TaNbCN (Pmm2)

TaNbCN was built from Nb2CN (Pmm2; itself made from NbN by substitution) by making a 1 + 1 superlattice of Nb and Ta (001) planes ({10-10} on the underlying hexagonal axes).

Method
We optimised the atoms and lattice with plane-wave PBE in our DFT code, keeping the symmetry. For comparison we relaxed it with the machine-learned potential MACE-MPA-0 and LDA (VASP).

Computing times, on virtual CPUs of a shared Intel Xeon (Granite Rapids) server
Method | k-points | One run
PBE (our DFT code) | 14×14×8 | 72 s on 1 CPU
LDA (VASP) | 14×14×8 | not given
r2SCAN+SOC (our DFT code) | 14×14×8 | 4 min on 2 CPUs
MACE-MPA-0 | n/a | under 1 s on 1 CPU
One run is the wall time to compute the 4-atom cell from scratch, at fixed geometry with those k-points, plus any analysis of its bands, orbitals and charges, which differs between methods.

The density of states is a broadened average over interpolated bands, and can be 20% or more from the value at the Fermi level itself. The formation energy's elemental references include diamond-cubic C.

Structure
data_TaNbCN
_symmetry_space_group_name_H-M 'Pmm2'
_symmetry_Int_Tables_number 25
_cell_length_a 2.873
_cell_length_b 3.013
_cell_length_c 5.193
_cell_angle_alpha 90
_cell_angle_beta 90
_cell_angle_gamma 90
loop_
_atom_site_label
_atom_site_fract_x
_atom_site_fract_y
_atom_site_fract_z
C1 0 0 0.1671
N1 0 0.5 0.6658
Ta1 0.5 0.5 0.3319
Nb1 0.5 0 0.8352

Properties
Formation energy (eV/atom): PBE gives −0.712, MACE-MPA-0 gives −0.640, LDA gives −0.888
Volume per atom (Å³): PBE gives 11.24, MACE-MPA-0 gives 11.35, LDA gives 10.90
Bulk modulus (GPa): PBE gives 300, MACE-MPA-0 gives 316
Density of states within 0.4 eV of E_F (states/eV per atom): PBE gives 0.53, LDA gives 0.51
Shear modulus (GPa): PBE gives 184, MACE-MPA-0 gives 118

It has no band gap in PBE, and the states at the Fermi level are mainly Nb d and Ta d.

Stability
At 0 K, PBE finds no imaginary vibration at the zone centre.